NaAg2AsO4 (I-42m)

The starting structure is a calculated one, made by putting other elements into a structure from the Materials Project or the Crystallography Open Database and relaxing it with the learned potential PET-OMat.

The geometry is from HSE06 (our DFT code, 420 eV cutoff) under symmetry constraints. Single-point runs followed with OFR2 (VASP). Values from r2SCAN (our DFT code) and the machine-learned potential MACE-MPA-0 follow a separate relaxation.

Computing times, on virtual CPUs of a shared AMD EPYC server
Method | k-points | One run
HSE06 (our DFT code) | 7×7×7 | 74 s on 6 CPUs
HSE06 (VASP) | 3×3×3 | not given
r2SCAN (our DFT code) | 7×7×7 | 55 s on 1 CPU
OFR2 (VASP) | 7×7×7 | not given
r2SCAN+D3(BJ)-ATM (our DFT code) | 7×7×7 | 26 s on 1 CPU
HISS (our DFT code) | 3×3×3 | 46 s on 1 CPU
MACE-MPA-0 | n/a | under 1 s on 1 CPU
One run is the wall time to compute the 8-atom cell from scratch, at fixed geometry with those k-points, plus any analysis of its bands, orbitals and charges, which differs between methods. Semilocal runs correct the energies, forces and stresses of HSE06 (VASP) and HISS (our DFT code) for a coarse k-mesh, and a single run's time leaves them out.

OFR2 is an orbital-free form of r2SCAN, made for metals, which takes the density's Laplacian in place of the kinetic energy density. OFR2 typically makes a semiconductor's gap 1.0 eV too narrow.

The crystal is tetragonal (I-42m). Its primitive cell in extended XYZ format, in Å:
8
Lattice="-2.4793 2.4793 4.9982 2.4793 -2.4793 4.9982 2.4793 2.4793 -4.9982" pbc="T T T"
O 0.985 -0.985 4.038
O 1.494 1.494 0.961
O -0.985 0.985 4.038
O 0.985 0.985 5.959
Na 0 0 0
As 0 0 4.998
Ag 2.479 0 2.499
Ag 0 2.479 2.499

Na has 4 O at 2.32 Å; Ag has 4 O at 2.36 Å; As has 4 O at 1.69 Å.

Property | Method and value
Band gap (eV) | HSE06 gives 2.24, r2SCAN gives 0.99, OFR2 gives 0.57
Formation energy (eV/atom) | HSE06 gives −1.032, r2SCAN gives −1.096, MACE-MPA-0 gives −1.113
Volume per atom (Å³) | HSE06 gives 15.36, r2SCAN gives 15.04, MACE-MPA-0 gives 16.14
Bulk modulus (GPa) | MACE-MPA-0 gives 56
Harmonic-mean electron mass (m_e) | r2SCAN gives 0.326, OFR2 gives 0.276
Highest TO phonon at Γ (cm⁻¹) | MACE-MPA-0 gives 726

In HSE06 the gap is indirect; the conduction edge is mainly Ag s and O s. The hybrid HISS in our DFT code disagrees on the band gap, giving 3.09 eV.

At 0 K, PBEsol in our DFT code finds almost no stiffness against one strain.